Relaxed structures: TaW2MoP4

In TaW2MoP4, one W atom in 8 (site 1 of 2) was replaced by Zr, Hf or Bi. All runs used one cell of 32 atoms, in which the atoms and the lattice relaxed.

Zr substituting for W (site 1 of 2) in TaW2MoP4 (P3m1), 1 in 8, relaxed in r2SCAN:
{"group": "P3m1", "cell": {"a": 6.538, "c": 12.949}, "sites": [["Mo", "1b", "1/3", "2/3", 0.4963], ["Mo", "3d", 0.3338, 0.1669, 0.4962], ["P", "1a", 0, 0, 0.1264], ["P", "1a", 0, 0, 0.3749], ["P", "1a", 0, 0, 0.6182], ["P", "1a", 0, 0, 0.8802], ["P", "3d", 0.0001, 0.5001, 0.374], ["P", "3d", 0.0005, 0.5003, 0.6189], ["P", "3d", 0.5036, 0.0072, 0.8758], ["P", "3d", 0.5037, 0.0074, 0.1312], ["Ta", "1b", "1/3", "2/3", 0.7496], ["Ta", "3d", 0.3334, 0.1667, 0.747], ["W", "1b", "1/3", "2/3", 0.2519], ["W", "3d", 0.3314, 0.1657, 0.2528], ["W", "3d", 0.3336, 0.1668, 0.0038], ["Zr", "1b", "1/3", "2/3", 0.0033]]}

Zr substituting for W (site 1 of 2) in TaW2MoP4 (P3m1), 1 in 8, relaxed in PBEsol:
{"group": "P3m1", "cell": {"a": 6.479, "c": 12.939}, "sites": [["Mo", "1b", "1/3", "2/3", 0.4963], ["Mo", "3d", 0.3339, 0.1669, 0.4963], ["P", "1a", 0, 0, 0.1265], ["P", "1a", 0, 0, 0.3754], ["P", "1a", 0, 0, 0.6181], ["P", "1a", 0, 0, 0.8797], ["P", "3d", 0.0002, 0.5001, 0.3744], ["P", "3d", 0.0007, 0.5004, 0.6188], ["P", "3d", 0.5033, 0.0066, 0.8758], ["P", "3d", 0.5033, 0.0066, 0.1309], ["Ta", "1b", "1/3", "2/3", 0.7495], ["Ta", "3d", 0.3333, 0.1666, 0.747], ["W", "1b", "1/3", "2/3", 0.252], ["W", "3d", 0.3313, 0.1657, 0.2528], ["W", "3d", 0.3341, 0.167, 0.0037], ["Zr", "1b", "1/3", "2/3", 0.0033]]}

Zr substituting for W (site 1 of 2) in TaW2MoP4 (P3m1), 1 in 8, relaxed in HSE06:
{"group": "P3m1", "cell": {"a": 6.491, "c": 12.931}, "sites": [["Mo", "1b", "1/3", "2/3", 0.4962], ["Mo", "3d", 0.334, 0.167, 0.4961], ["P", "1a", 0, 0, 0.1267], ["P", "1a", 0, 0, 0.3753], ["P", "1a", 0, 0, 0.6172], ["P", "1a", 0, 0, 0.8804], ["P", "3d", 0.0001, 0.5001, 0.3745], ["P", "3d", 0.0007, 0.5003, 0.6181], ["P", "3d", 0.5035, 0.0069, 0.8759], ["P", "3d", 0.5036, 0.0072, 0.1313], ["Ta", "1b", "1/3", "2/3", 0.7496], ["Ta", "3d", 0.3335, 0.1668, 0.7468], ["W", "1b", "1/3", "2/3", 0.2521], ["W", "3d", 0.3316, 0.1658, 0.253], ["W", "3d", 0.3332, 0.1666, 0.0039], ["Zr", "1b", "1/3", "2/3", 0.0034]]}

Hf substituting for W (site 1 of 2) in TaW2MoP4 (P3m1), 1 in 8, relaxed in r2SCAN:
{"group": "P3m1", "cell": {"a": 6.534, "c": 12.937}, "sites": [["Hf", "1b", "1/3", "2/3", 0.0032], ["Mo", "1b", "1/3", "2/3", 0.4963], ["Mo", "3d", 0.3337, 0.1668, 0.4962], ["P", "1a", 0, 0, 0.1266], ["P", "1a", 0, 0, 0.3746], ["P", "1a", 0, 0, 0.6185], ["P", "1a", 0, 0, 0.8801], ["P", "3d", 0, 0.5, 0.3739], ["P", "3d", 0.0005, 0.5003, 0.6191], ["P", "3d", 0.503, 0.006, 0.8764], ["P", "3d", 0.5031, 0.0063, 0.1306], ["Ta", "1b", "1/3", "2/3", 0.7498], ["Ta", "3d", 0.3335, 0.1668, 0.7474], ["W", "1b", "1/3", "2/3", 0.2517], ["W", "3d", 0.3316, 0.1658, 0.2524], ["W", "3d", 0.3332, 0.1666, 0.0038]]}

Hf substituting for W (site 1 of 2) in TaW2MoP4 (P3m1), 1 in 8, relaxed in PBEsol:
{"group": "P3m1", "cell": {"a": 6.476, "c": 12.929}, "sites": [["Hf", "1b", "1/3", "2/3", 0.0032], ["Mo", "1b", "1/3", "2/3", 0.4963], ["Mo", "3d", 0.3337, 0.1669, 0.4963], ["P", "1a", 0, 0, 0.1266], ["P", "1a", 0, 0, 0.3751], ["P", "1a", 0, 0, 0.6183], ["P", "1a", 0, 0, 0.8795], ["P", "3d", 0.0001, 0.5, 0.3743], ["P", "3d", 0.0007, 0.5004, 0.6189], ["P", "3d", 0.5028, 0.0056, 0.8763], ["P", "3d", 0.5028, 0.0057, 0.1304], ["Ta", "1b", "1/3", "2/3", 0.7497], ["Ta", "3d", 0.3334, 0.1667, 0.7474], ["W", "1b", "1/3", "2/3", 0.2518], ["W", "3d", 0.3315, 0.1657, 0.2525], ["W", "3d", 0.3337, 0.1668, 0.0037]]}

Hf substituting for W (site 1 of 2) in TaW2MoP4 (P3m1), 1 in 8, relaxed in HSE06:
{"group": "P3m1", "cell": {"a": 6.489, "c": 12.922}, "sites": [["Hf", "1b", "1/3", "2/3", 0.0032], ["Mo", "1b", "1/3", "2/3", 0.4962], ["Mo", "3d", 0.334, 0.167, 0.4961], ["P", "1a", 0, 0, 0.1269], ["P", "1a", 0, 0, 0.3751], ["P", "1a", 0, 0, 0.6174], ["P", "1a", 0, 0, 0.8803], ["P", "3d", 0.0001, 0.5, 0.3744], ["P", "3d", 0.0007, 0.5003, 0.6183], ["P", "3d", 0.5032, 0.0063, 0.8763], ["P", "3d", 0.5033, 0.0066, 0.1309], ["Ta", "1b", "1/3", "2/3", 0.7497], ["Ta", "3d", 0.3336, 0.1668, 0.747], ["W", "1b", "1/3", "2/3", 0.2519], ["W", "3d", 0.3317, 0.1658, 0.2528], ["W", "3d", 0.3329, 0.1665, 0.0039]]}

Bi substituting for W (site 1 of 2) in TaW2MoP4 (P3m1), 1 in 8, relaxed in r2SCAN:
{"group": "P3m1", "cell": {"a": 6.601, "c": 12.981}, "sites": [["Bi", "1b", "1/3", "2/3", 0.9958], ["Mo", "1b", "1/3", "2/3", 0.4963], ["Mo", "3d", 0.3364, 0.1682, 0.4964], ["P", "1a", 0, 0, 0.1252], ["P", "1a", 0, 0, 0.3779], ["P", "1a", 0, 0, 0.6147], ["P", "1a", 0, 0, 0.8839], ["P", "3d", 0.0013, 0.5006, 0.6179], ["P", "3d", 0.5001, 0.0003, 0.3751], ["P", "3d", 0.507, 0.014, 0.1379], ["P", "3d", 0.5113, 0.0227, 0.8689], ["Ta", "1b", "1/3", "2/3", 0.7494], ["Ta", "3d", 0.3321, 0.166, 0.7442], ["W", "1b", "1/3", "2/3", 0.2536], ["W", "3d", 0.3309, 0.1654, 0.2555], ["W", "3d", 0.3356, 0.1678, 0.0052]]}

Bi substituting for W (site 1 of 2) in TaW2MoP4 (P3m1), 1 in 8, relaxed in PBEsol:
{"group": "P3m1", "cell": {"a": 6.542, "c": 12.97}, "sites": [["Bi", "1b", "1/3", "2/3", 0.996], ["Mo", "1b", "1/3", "2/3", 0.4964], ["Mo", "3d", 0.3365, 0.1682, 0.4965], ["P", "1a", 0, 0, 0.1256], ["P", "1a", 0, 0, 0.3785], ["P", "1a", 0, 0, 0.6145], ["P", "1a", 0, 0, 0.8828], ["P", "3d", 0.0018, 0.5009, 0.6179], ["P", "3d", 0.5, 0, 0.3755], ["P", "3d", 0.5069, 0.0138, 0.1373], ["P", "3d", 0.5116, 0.0233, 0.8691], ["Ta", "1b", "1/3", "2/3", 0.7495], ["Ta", "3d", 0.3313, 0.1657, 0.744], ["W", "1b", "1/3", "2/3", 0.2536], ["W", "3d", 0.3305, 0.1652, 0.2557], ["W", "3d", 0.3358, 0.1679, 0.005]]}

Bi substituting for W (site 1 of 2) in TaW2MoP4 (P3m1), 1 in 8, relaxed in HSE06:
{"group": "P3m1", "cell": {"a": 6.555, "c": 12.957}, "sites": [["Bi", "1b", "1/3", "2/3", 0.9955], ["Mo", "1b", "1/3", "2/3", 0.496], ["Mo", "3d", 0.3375, 0.1688, 0.4964], ["P", "1a", 0, 0, 0.1255], ["P", "1a", 0, 0, 0.3789], ["P", "1a", 0, 0, 0.6134], ["P", "1a", 0, 0, 0.8844], ["P", "3d", 0.0019, 0.501, 0.6173], ["P", "3d", 0.5001, 0.0002, 0.3754], ["P", "3d", 0.5069, 0.0137, 0.1381], ["P", "3d", 0.5115, 0.023, 0.8691], ["Ta", "1b", "1/3", "2/3", 0.7498], ["Ta", "3d", 0.3333, 0.1666, 0.7436], ["W", "1b", "1/3", "2/3", 0.2533], ["W", "3d", 0.3309, 0.1654, 0.2557], ["W", "3d", 0.3357, 0.1679, 0.0054]]}
